Crystal record: Sr2Ca2Pb2P2BiSb (Cm)

Sr2Ca2Pb2P2BiSb was derived from SrCaMgPSb (Cmc21) by replacing 50% of the Sb by Bi in an ordered pattern, then replacing Mg by Pb.

Structure relaxed by HSE06 in our DFT code. Relaxed separately: r2SCAN (our DFT code) and r2SCAN+SOC (our DFT code).

Computing times, on virtual CPUs of a shared AMD EPYC server
Method | k-points | One run
HSE06 (our DFT code) | 4×2×4 | 2 min on 2 CPUs
r2SCAN (our DFT code) | 6×4×6 | 3.6 min on 2 CPUs
rMS-RPBEl (VASP) | 6×4×6 | not given
r2SCAN+SOC (our DFT code) | 6×4×6 | 3.2 min on 4 CPUs
CAM-B3LYP+SOC (our DFT code) | 4×2×4 | 4.5 min on 16 CPUs
One run is the wall time to compute the 10-atom cell from scratch, at fixed geometry with those k-points, plus any analysis of its bands, orbitals and charges, which differs between methods. Semilocal runs correct the energies, forces and stresses of HSE06 (our DFT code) and CAM-B3LYP+SOC (our DFT code) for a coarse k-mesh, and a single run's time leaves them out.

The formation energy's elemental references include orthorhombic P. The HSE06 k-mesh is coarse, which can put its gap about 0.05 eV off.

data_Sr2Ca2Pb2P2BiSb
_symmetry_space_group_name_H-M 'Cm'
_symmetry_Int_Tables_number 8
_cell_length_a 17.152
_cell_length_b 4.511
_cell_length_c 8.459
_cell_angle_alpha 90
_cell_angle_beta 90.05
_cell_angle_gamma 90
loop_
_atom_site_label
_atom_site_fract_x
_atom_site_fract_y
_atom_site_fract_z
Pb1 0.6138 0 0.7233
Pb2 0.3851 0 0.2232
P1 0.813 0 0.0794
P2 0.1868 0 0.5816
Ca1 0.9507 0 0.8933
Ca2 0.0471 0 0.4014
Sr1 0.7919 0 0.4723
Sr2 0.2097 0 0.9687
Bi1 0.5532 0 0.1092
Sb1 0.4489 0 0.6089

At 0 K, HSE06 finds no imaginary vibration at the zone centre.

Property | Method and value
Band gap (eV) | HSE06 gives 0.58, r2SCAN gives 0.49, r2SCAN+SOC gives 0.39
Formation energy (eV/atom) | HSE06 gives −0.731, r2SCAN gives −0.814, r2SCAN+SOC gives −0.801
Volume per atom (Å³) | HSE06 gives 32.72, r2SCAN gives 32.69, r2SCAN+SOC gives 32.61
Harmonic-mean electron mass (m_e) | r2SCAN gives 0.384
Harmonic-mean hole mass (m_e) | r2SCAN gives 0.58
Highest TO phonon at Γ (cm⁻¹) | HSE06 gives 243, r2SCAN gives 244

In HSE06 the gap is indirect. CAM-B3LYP typically makes a semiconductor's gap 2.5 eV too wide. The hybrid CAM-B3LYP+SOC in our DFT code disagrees on the band gap, giving 2.00 eV.